Relaxed structures: PtSi

Films of PtSi with (001) faces were cut to different thicknesses. Each has the bulk's composition, and bare surfaces. The in-plane lattice was held at the bulk's, and all atoms relaxed.

The (001) surface of PtSi (Pnma), 8.9 Å film, relaxed in PBEsol (VASP):
12
Lattice="5.58 0 0 0 3.6034 0 0 0 20.8874" pbc="T T F"
Si 3.86 0.901 6.519
Pt 5.531 2.703 7.332
Pt 2.801 2.703 7.733
Si 1.095 0.901 8.37
Si 4.487 2.703 9.493
Pt 2.759 0.901 10.118
Pt 5.549 0.901 10.77
Si 1.697 2.703 11.394
Si 3.885 0.901 12.518
Pt 0.011 2.703 13.155
Pt 2.741 2.703 13.555
Si 1.07 0.901 14.369

The (001) surface of PtSi (Pnma), 14.8 Å film, relaxed in PBEsol (VASP):
20
Lattice="5.58 0 0 0 3.6034 0 0 0 26.8083" pbc="T T F"
Si 3.847 0.901 6.494
Pt 5.545 2.703 7.325
Pt 2.82 2.703 7.76
Si 1.103 0.901 8.348
Si 4.534 2.703 9.481
Pt 2.768 0.901 10.112
Pt 5.553 0.901 10.789
Si 1.755 2.703 11.404
Si 3.772 0.901 12.421
Pt 5.576 2.703 13.078
Pt 2.786 2.703 13.73
Si 0.982 0.901 14.388
Si 4.545 2.703 15.404
Pt 2.763 0.901 16.019
Pt 5.558 0.901 16.697
Si 1.744 2.703 17.327
Si 3.893 0.901 18.46
Pt 0.03 2.703 19.048
Pt 2.755 2.703 19.483
Si 1.057 0.901 20.314
